Crystal record: BaAg2V2O7 (I4/mmm)

The starting structure is that of Li2SrNb2O7 (I4/mmm), with Nb replaced by V, Sr replaced by Ba, and Li replaced by Ag.

Method
VASP relaxed the atoms and the lattice in PBE+U, with PBE PAW potentials (O, V_pv, Ag, Ba_sv_GW), a 520 eV cutoff, Gaussian smearing of 0.05 eV, U = 3.25 eV on V d and 6×6×6 k-points along the computed cell's own vectors. r2SCAN was run once at that geometry, with no U, from the same starting spins. The spins are collinear and spin–orbit coupling is left out, so no moment has an orbital part. An atom's moment is the part within a sphere round it, so the atoms' moments needn't add up to the cell's.

Computing times, on virtual CPUs of a shared Intel Xeon server
Method | k-points | Work | Runs | Total CPU time
PBE+U (VASP) | 6×6×6 | 1 cell of 12 atoms, relaxed | 6 | 3.2 h
r2SCAN (VASP) | 6×6×6 | 1 cell of 12 atoms, fixed geometry | 1 | 25 min
A total includes any relaxation, mostly from another method's geometry, and further runs for band edges, spin states, other properties or references, whose cells and meshes can differ.

A machine-learned potential finds that the relaxed structure, once disturbed, distorts and gains about 130 meV per atom or more. The PBE+U formation energy is against the pure elements, each relaxed by the same method but with no U on V. It includes the fitted corrections of Wang et al. (2021) that the Materials Project uses: −0.687 eV for each O and −1.700 eV for each V. In a test on known compounds, such values lay typically 0.05 eV per atom from measured enthalpies, and over 0.18 in one case of ten. It doesn't show whether the crystal is stable against other compounds.

Structure
The crystal is tetragonal, I4/mmm (No. 139), with a = 3.879 Å, c = 20.952 Å. These and the sites are of the conventional cell, and the computed one has 12 atoms.

Element | Site | Position | Spin moment in PBE+U (μB) | Spin moment in r2SCAN (μB)
O | 8g | 0, 1/2, 0.0941 | 0.00 | 0.00
O | 4e | 0, 0, 0.3147 | 0.00 | 0.00
O | 2b | 0, 0, 1/2 | 0.00 | 0.00
V | 4e | 0, 0, 0.4011 | 0.00 | 0.00
Ag | 4d | 0, 1/2, 1/4 | 0.00 | 0.00
Ba | 2a | 0, 0, 0 | 0.00 | 0.00

Results
Property | Method and value
Net spin moment of the 12-atom cell | PBE+U gives 0.00 μB, r2SCAN gives 0.01 μB
Formation energy | PBE+U gives −1.907 eV/atom
Volume | PBE+U gives 13.13 Å³ per atom

In PBE+U the state given has no atom with a moment of 0.1 μB or more, and a gap at the computed k-points. Its spins started with sizes of 3 μB on V. The crystal was first relaxed from a start with parallel spins, and two other patterns of signs were then tried at that geometry. Both ended with much the same moments as the first. An order that wasn't tried may lie lower. The relaxation kept the symmetry of the atoms and their starting spins. Any distortions of under 0.02 Å were then averaged out.